Relaxed structures: CdZnTe2

One point defect at a time was put into CdZnTe2: Te vacancy (site 2 of 6); Te vacancy (site 3 of 6). The perfect cell has 36 atoms. Its lattice was held, and the atoms relaxed.

A neutral Te vacancy (site 2 of 6) in CdZnTe2 (P3m1), 36-atom cell, relaxed in PBEsol:
35
Lattice="6.6253 -3.8251 0 6.6253 3.8251 0 0 0 21.9991" pbc="T T T"
Zn 10.869 -1.175 0.173
Zn 6.463 -1.129 0.307
Zn 8.626 2.618 0.307
Te 10.778 -1.123 2.803
Te 6.41 -1.027 2.97
Te 8.512 2.612 2.97
Zn 8.59 -2.464 3.607
Zn 4.221 -2.382 3.607
Zn 6.216 1.511 4.135
Te 11.103 1.141 6.243
Te 2.355 1.289 6.243
Zn 5.132 2.137 6.304
Zn 6.706 -1.985 7.344
Zn 2.864 -0.99 7.344
Te 4.616 2.435 9.318
Te 6.806 -1.364 9.833
Te 9.001 2.438 9.833
Cd 11.232 1.002 10.755
Cd 2.539 1.247 10.755
Cd 6.605 1.287 10.806
Te 11.111 1.184 13.564
Te 2.321 1.261 13.564
Te 6.663 1.253 13.601
Cd 2.289 -1.302 14.633
Cd 6.689 -1.332 14.633
Cd 4.472 2.518 14.794
Te 6.561 -1.253 17.447
Te 2.157 -1.231 17.447
Te 10.963 -1.229 17.572
Cd 4.347 -2.468 18.626
Cd 8.728 -2.531 18.626
Cd 6.585 1.298 18.558
Te 8.64 -2.475 21.439
Te 4.255 -2.42 21.439
Te 6.461 1.37 21.367

A neutral Te vacancy (site 3 of 6) in CdZnTe2 (P3m1), 36-atom cell, relaxed in PBEsol:
{"group": "P31m", "cell": {"a": 7.65, "c": 21.999}, "sites": [["Cd", "1a", 0, 0, 0.6734], ["Cd", "2b", "1/3", "2/3", 0.6591], ["Cd", "3c", 0, 0.2415, 0.4853], ["Cd", "3c", 0, 0.3412, 0.8426], ["Te", "1a", 0, 0, 0.1311], ["Te", "1a", 0, 0, 0.7996], ["Te", "2b", "1/3", "2/3", 0.1316], ["Te", "2b", "1/3", "2/3", 0.4541], ["Te", "2b", "1/3", "2/3", 0.7894], ["Te", "3c", 0, 0.3214, 0.614], ["Te", "3c", 0, 0.3351, 0.9718], ["Te", "3c", 0, 0.3387, 0.2917], ["Zn", "1a", 0, 0, 0.0086], ["Zn", "1a", 0, 0, 0.306], ["Zn", "2b", "1/3", "2/3", 0.0102], ["Zn", "2b", "1/3", "2/3", 0.3366], ["Zn", "3c", 0, 0.3341, 0.1698]]}
